Relaxed structures: CaZn2Sb2

In CaZn2Sb2, one Sb atom in 12 was replaced by S, As or Te. All runs used one cell of 30 atoms, in which the atoms and the lattice relaxed.

S substituting for Sb in CaZn2Sb2 (P-3m1), 1 in 12, relaxed in PBEsol (VASP):
{"group": "P31m", "cell": {"a": 7.689, "c": 14.336}, "sites": [["Ca", "3c", 0, 0.3265, 0.0015], ["Ca", "3c", 0, 0.3602, 0.4953], ["S", "1a", 0, 0, 0.1102], ["Sb", "1a", 0, 0, 0.6162], ["Sb", "2b", "1/3", "2/3", 0.1336], ["Sb", "2b", "1/3", "2/3", 0.6279], ["Sb", "3c", 0, 0.6676, 0.869], ["Sb", "3c", 0, 0.6812, 0.3571], ["Zn", "1a", 0, 0, 0.4152], ["Zn", "1a", 0, 0, 0.8158], ["Zn", "2b", "1/3", "2/3", 0.3249], ["Zn", "2b", "1/3", "2/3", 0.8207], ["Zn", "3c", 0, 0.6717, 0.6771], ["Zn", "3c", 0, 0.6992, 0.1727]]}

Te substituting for Sb in CaZn2Sb2 (P-3m1), 1 in 12, relaxed in PBEsol (VASP):
{"group": "P31m", "cell": {"a": 7.712, "c": 14.535}, "sites": [["Ca", "3c", 0, 0.6647, 0.4988], ["Ca", "3c", 0, 0.6661, 0.0036], ["Sb", "1a", 0, 0, 0.3736], ["Sb", "2b", "1/3", "2/3", 0.3714], ["Sb", "2b", "1/3", "2/3", 0.8749], ["Sb", "3c", 0, 0.3325, 0.1297], ["Sb", "3c", 0, 0.3347, 0.6292], ["Te", "1a", 0, 0, 0.8677], ["Zn", "1a", 0, 0, 0.1842], ["Zn", "1a", 0, 0, 0.6674], ["Zn", "2b", "1/3", "2/3", 0.1818], ["Zn", "2b", "1/3", "2/3", 0.6824], ["Zn", "3c", 0, 0.3325, 0.3197], ["Zn", "3c", 0, 0.3497, 0.8144]]}

Te substituting for Sb in CaZn2Sb2 (P-3m1), 1 in 12, relaxed in LAK (VASP):
{"group": "P31m", "cell": {"a": 7.898, "c": 14.973}, "sites": [["Ca", "3c", 0, 0.6638, 0.499], ["Ca", "3c", 0, 0.6654, 0.0038], ["Sb", "1a", 0, 0, 0.3727], ["Sb", "2b", "1/3", "2/3", 0.3705], ["Sb", "2b", "1/3", "2/3", 0.8737], ["Sb", "3c", 0, 0.3325, 0.1306], ["Sb", "3c", 0, 0.3339, 0.6306], ["Te", "1a", 0, 0, 0.8702], ["Zn", "1a", 0, 0, 0.183], ["Zn", "1a", 0, 0, 0.6668], ["Zn", "2b", "1/3", "2/3", 0.1819], ["Zn", "2b", "1/3", "2/3", 0.6819], ["Zn", "3c", 0, 0.3317, 0.3194], ["Zn", "3c", 0, 0.3529, 0.8137]]}
